Relaxed structures: Li4H3ZnN3

In Li4H3ZnN3, one Zn atom in 4 was replaced by Ga or In. All runs used one cell of 44 atoms, in which the atoms and the lattice relaxed.

Ga substituting for Zn in Li4H3ZnN3 (Imm2), 1 in 4, relaxed in PBE (VASP):
{"group": "Fmm2", "cell": {"a": 7.368, "b": 21.184, "c": 9.59}, "sites": [["Ga", "4a", 0, 0, 0.2443], ["H", "8c", 0, 0.0527, 0.9494], ["H", "8c", 0, 0.0552, 0.461], ["H", "8c", 0, 0.2492, 0.2757], ["H", "8d", 0.2236, 0, 0.0378], ["H", "16e", 0.2498, 0.1984, 0.2001], ["Li", "8c", 0, 0.1583, 0.2486], ["Li", "8c", 0, 0.1601, 0.7498], ["Li", "8c", 0, 0.1676, 0.5019], ["Li", "8c", 0, 0.1685, 0.0003], ["Li", "16e", 0.2424, 0.085, 0.7491], ["Li", "16e", 0.244, 0.0928, 0.9977], ["N", "8c", 0, 0.0793, 0.3664], ["N", "8c", 0, 0.0846, 0.8675], ["N", "8c", 0, 0.2485, 0.383], ["N", "8d", 0.2383, 0, 0.1446], ["N", "16e", 0.25, 0.1672, 0.617], ["Zn", "4a", 0, 0, 0.7264], ["Zn", "8b", 0.25, 0.25, 0.4767]]}

In substituting for Zn in Li4H3ZnN3 (Imm2), 1 in 4, relaxed in PBE (VASP):
{"group": "Fmm2", "cell": {"a": 7.475, "b": 21.387, "c": 9.625}, "sites": [["H", "8c", 0, 0.0569, 0.9538], ["H", "8c", 0, 0.0574, 0.4601], ["H", "8c", 0, 0.2465, 0.2803], ["H", "8d", 0.2338, 0, 0.5282], ["H", "16e", 0.247, 0.1982, 0.202], ["In", "4a", 0, 0, 0.231], ["Li", "8c", 0, 0.1569, 0.2489], ["Li", "8c", 0, 0.1642, 0.7564], ["Li", "8c", 0, 0.1688, 0.0031], ["Li", "8c", 0, 0.1692, 0.5043], ["Li", "16e", 0.2316, 0.0866, 0.7433], ["Li", "16e", 0.248, 0.0953, 0.9927], ["N", "8c", 0, 0.0861, 0.3733], ["N", "8c", 0, 0.0862, 0.868], ["N", "8c", 0, 0.2492, 0.8869], ["N", "8d", 0.2336, 0, 0.6355], ["N", "16e", 0.2494, 0.168, 0.1181], ["Zn", "4a", 0, 0, 0.74], ["Zn", "8b", 0.25, 0.25, 0.4798]]}
